Relaxed structures: Ti2Co3Si

Films of Ti2Co3Si with (10-10) faces were cut to different thicknesses. Each has the bulk's composition, and bare surfaces. The in-plane lattice was held at the bulk's, and all atoms relaxed.

The (10-10) surface of Ti2Co3Si (P63/mmc), 4.1 Å film, relaxed in r2SCAN:
12
Lattice="4.7839 0 0 0 7.2961 0 0 0 15.8249" pbc="T T F"
Co 2.392 1.824 6.414
Ti 0 0.424 6.656
Ti 0 3.224 6.656
Co 1.135 5.472 7.374
Co 3.649 5.472 7.374
Si 2.392 0 7.912
Si 2.392 3.648 7.912
Co 1.135 1.824 8.45
Co 3.649 1.824 8.45
Ti 0 4.072 9.169
Ti 0 6.872 9.169
Co 2.392 5.472 9.411

The (10-10) surface of Ti2Co3Si (P63/mmc), 4.1 Å film, relaxed in PBEsol:
12
Lattice="4.7644 0 0 0 7.2766 0 0 0 15.8249" pbc="T T F"
Co 2.382 1.819 6.425
Ti 0 0.42 6.665
Ti 0 3.218 6.665
Co 1.13 5.457 7.365
Co 3.634 5.457 7.365
Si 2.382 0 7.912
Si 2.382 3.638 7.912
Co 1.13 1.819 8.46
Co 3.634 1.819 8.46
Ti 0 4.058 9.159
Ti 0 6.857 9.159
Co 2.382 5.457 9.4

The (10-10) surface of Ti2Co3Si (P63/mmc), 8.3 Å film, relaxed in r2SCAN:
24
Lattice="4.7839 0 0 0 7.2961 0 0 0 19.9515" pbc="T T F"
Co 2.392 1.824 6.441
Ti 0 0.409 6.665
Ti 0 3.239 6.665
Co 1.132 5.472 7.328
Co 3.652 5.472 7.328
Si 2.392 0.012 7.875
Si 2.392 3.636 7.875
Co 1.158 1.824 8.55
Co 3.626 1.824 8.55
Ti 0 4.093 9.306
Ti 0 6.851 9.306
Co 2.392 5.472 9.358
Ti 2.392 0.445 10.645
Co 0 1.824 10.593
Ti 2.392 3.203 10.645
Co 1.234 5.472 11.401
Co 3.55 5.472 11.401
Si 0 3.66 12.077
Si 0 7.284 12.077
Co 1.26 1.824 12.624
Co 3.524 1.824 12.624
Ti 2.392 4.057 13.287
Ti 2.392 6.887 13.287
Co 0 5.472 13.511

The (10-10) surface of Ti2Co3Si (P63/mmc), 8.3 Å film, relaxed in PBEsol:
24
Lattice="4.7644 0 0 0 7.2766 0 0 0 19.9515" pbc="T T F"
Co 2.382 1.819 6.454
Ti 0 0.405 6.679
Ti 0 3.233 6.679
Co 1.127 5.457 7.334
Co 3.638 5.457 7.334
Si 2.382 0.012 7.88
Si 2.382 3.626 7.88
Co 1.151 1.819 8.562
Co 3.613 1.819 8.562
Ti 0 4.083 9.309
Ti 0 6.832 9.309
Co 2.382 5.457 9.359
Ti 2.382 0.444 10.642
Co 0 1.819 10.593
Ti 2.382 3.194 10.642
Co 1.231 5.457 11.39
Co 3.534 5.457 11.39
Si 0 3.651 12.071
Si 0 7.264 12.071
Co 1.256 1.819 12.618
Co 3.509 1.819 12.618
Ti 2.382 4.043 13.272
Ti 2.382 6.871 13.272
Co 0 5.457 13.498

The (10-10) surface of Ti2Co3Si (P63/mmc), 12.4 Å film, relaxed in r2SCAN:
36
Lattice="4.7839 0 0 0 7.2961 0 0 0 24.078" pbc="T T F"
Co 2.392 1.824 6.44
Ti 0 0.407 6.658
Ti 0 3.241 6.658
Co 1.134 5.472 7.306
Co 3.65 5.472 7.306
Si 2.392 0.013 7.874
Si 2.392 3.635 7.874
Co 1.161 1.824 8.558
Co 3.623 1.824 8.558
Ti 0 4.096 9.297
Co 2.392 5.472 9.342
Ti 0 6.848 9.297
Co 0 1.824 10.601
Ti 2.392 0.442 10.657
Ti 2.392 3.206 10.657
Co 1.23 5.472 11.361
Co 3.554 5.472 11.361
Si 0 0 12.039
Si 0 3.648 12.039
Co 1.23 1.824 12.717
Co 3.554 1.824 12.717
Ti 2.392 4.09 13.421
Ti 2.392 6.854 13.421
Co 0 5.472 13.477
Co 2.392 1.824 14.736
Ti 0 0.448 14.781
Ti 0 3.2 14.781
Co 1.161 5.472 15.52
Co 3.623 5.472 15.52
Si 2.392 3.661 16.204
Si 2.392 7.283 16.204
Co 1.134 1.824 16.772
Co 3.65 1.824 16.772
Ti 0 4.055 17.42
Ti 0 6.889 17.42
Co 2.392 5.472 17.638

The (10-10) surface of Ti2Co3Si (P63/mmc), 12.4 Å film, relaxed in PBEsol:
36
Lattice="4.7644 0 0 0 7.2766 0 0 0 24.078" pbc="T T F"
Co 2.382 1.819 6.46
Ti 0 0.405 6.682
Ti 0 3.233 6.682
Co 1.13 5.457 7.317
Co 3.635 5.457 7.317
Si 2.382 0.013 7.889
Si 2.382 3.625 7.889
Co 1.155 1.819 8.578
Co 3.609 1.819 8.578
Ti 0 4.088 9.305
Ti 0 6.827 9.305
Co 2.382 5.457 9.352
Co 0 1.819 10.607
Ti 2.382 0.441 10.662
Ti 2.382 3.197 10.662
Co 1.226 5.457 11.361
Co 3.538 5.457 11.361
Si 0 0 12.039
Si 0 3.638 12.039
Co 1.226 1.819 12.717
Co 3.538 1.819 12.717
Ti 2.382 4.079 13.416
Ti 2.382 6.835 13.416
Co 0 5.457 13.471
Co 2.382 1.819 14.726
Ti 0 0.45 14.773
Ti 0 3.189 14.773
Co 1.155 5.457 15.5
Co 3.609 5.457 15.5
Si 2.382 3.651 16.189
Si 2.382 7.263 16.189
Co 1.13 1.819 16.761
Co 3.635 1.819 16.761
Ti 0 4.043 17.397
Ti 0 6.872 17.397
Co 2.382 5.457 17.618
